Relaxed structures: WGeSi

Films of WGeSi with (010) faces were cut to different thicknesses. Each has the bulk's composition, and bare surfaces. Indices refer to the conventional cell of the ordered crystal (Cm). On the tetragonal axes of the simpler crystal in which Si and Ge aren't told apart, (010) is of the type {110}. The in-plane lattice was held at the bulk's, and all atoms relaxed.

WGeSi (Cm), relaxed in PBEsol (GPAW):
{"group": "Cm", "cell": {"a": 12.211, "b": 4.609, "c": 4.617, "beta": 101.0}, "sites": [["Ge", "2a", 0.0532, 0.5, 0.775], ["Ge", "2a", 0.2775, 0.5, 0.8887], ["Ge", "2a", 0.3913, 0.5, 0.4494], ["Si", "2a", 0.1153, 0, 0.5528], ["Si", "2a", 0.2201, 0, 0.1181], ["Si", "2a", 0.4437, 0, 0.2119], ["W", "2a", 0.003, 0, 0.0066], ["W", "2a", 0.1646, 0.5, 0.3322], ["W", "2a", 0.3313, 0, 0.6654]]}

The (010) surface of WGeSi (Cm), 4.6 Å film, relaxed in PBEsol (GPAW):
18
Lattice="12.2025 -0.0001 0 -0.8648 4.5349 0 0 0 15.3047" pbc="T T F"
Ge 7.256 0.264 6.12
Ge 8.255 2.714 6.074
Ge 11.027 3.146 6.165
Si 0.64 1.327 6.41
Si 2.986 1.743 6.491
Si 3.816 4.426 6.625
W 10.253 0.647 6.66
W 5.446 2.352 6.886
W 1.342 3.788 6.916
W 11.98 0.084 8.419
W 7.875 1.521 8.389
W 3.719 2.914 8.645
Si 10.349 2.159 8.68
Si 8.655 4.011 8.814
Si 6.309 3.594 8.895
Ge 5.358 0.878 9.14
Ge 2.586 0.447 9.231
Ge 0.722 2.531 9.185

The (010) surface of WGeSi (Cm), 6.9 Å film, relaxed in PBEsol (GPAW):
27
Lattice="12.2025 -0.0001 0 -0.8648 4.5349 0 0 0 17.6094" pbc="T T F"
Ge 10.967 3.315 6.323
Ge 7.363 0.308 6.358
Si 3.077 1.831 6.435
Ge 8.284 2.737 6.389
Si 0.471 1.196 6.491
Si 3.857 4.233 6.456
W 10.069 0.756 6.691
W 5.599 2.298 6.677
W 1.349 3.773 6.666
Ge 2.616 0.519 8.805
Ge 5.279 0.964 8.805
W 7.873 1.487 8.805
Si 10.408 2.029 8.805
Ge 0.815 2.522 8.805
W 3.512 3.008 8.805
Si 6.16 3.49 8.805
Si 8.72 4.039 8.805
W 11.275 4.534 8.805
W 10.069 0.756 10.919
W 5.599 2.298 10.932
W 1.349 3.773 10.943
Si 0.471 1.196 11.118
Si 3.077 1.831 11.174
Ge 8.284 2.737 11.22
Si 3.857 4.233 11.154
Ge 7.363 0.308 11.251
Ge 10.967 3.315 11.287

The (010) surface of WGeSi (Cm), 9.2 Å film, relaxed in PBEsol (GPAW):
36
Lattice="12.2025 -0.0001 0 -0.8648 4.5349 0 0 0 19.9142" pbc="T T F"
Ge 7.345 0.295 6.298
Ge 8.285 2.718 6.296
Ge 10.98 3.346 6.341
Si 0.486 1.216 6.523
Si 3.056 1.826 6.52
Si 3.854 4.206 6.511
W 10.091 0.77 6.601
W 5.577 2.269 6.631
W 1.35 3.789 6.703
W 7.87 1.501 8.743
Si 10.423 2.017 8.736
Si 6.138 3.491 8.731
Si 8.734 4.048 8.698
W 12.167 0.022 8.848
Ge 5.261 0.977 8.804
Ge 2.619 0.515 8.881
Ge 0.832 2.526 8.854
W 3.505 3.014 8.904
W 10.039 0.747 11.011
Ge 8.288 2.782 11.033
Ge 7.366 0.259 11.06
W 5.634 2.289 11.066
Ge 10.93 3.244 11.11
Si 0.469 1.224 11.183
Si 3.065 1.78 11.216
W 1.336 3.769 11.172
Si 3.889 4.284 11.178
W 7.884 1.522 13.211
W 12.111 0.001 13.283
W 3.558 3.037 13.313
Si 10.388 1.938 13.404
Si 6.155 3.483 13.392
Si 8.725 4.093 13.394
Ge 2.616 0.451 13.618
Ge 5.311 1.078 13.574
Ge 0.811 2.562 13.616
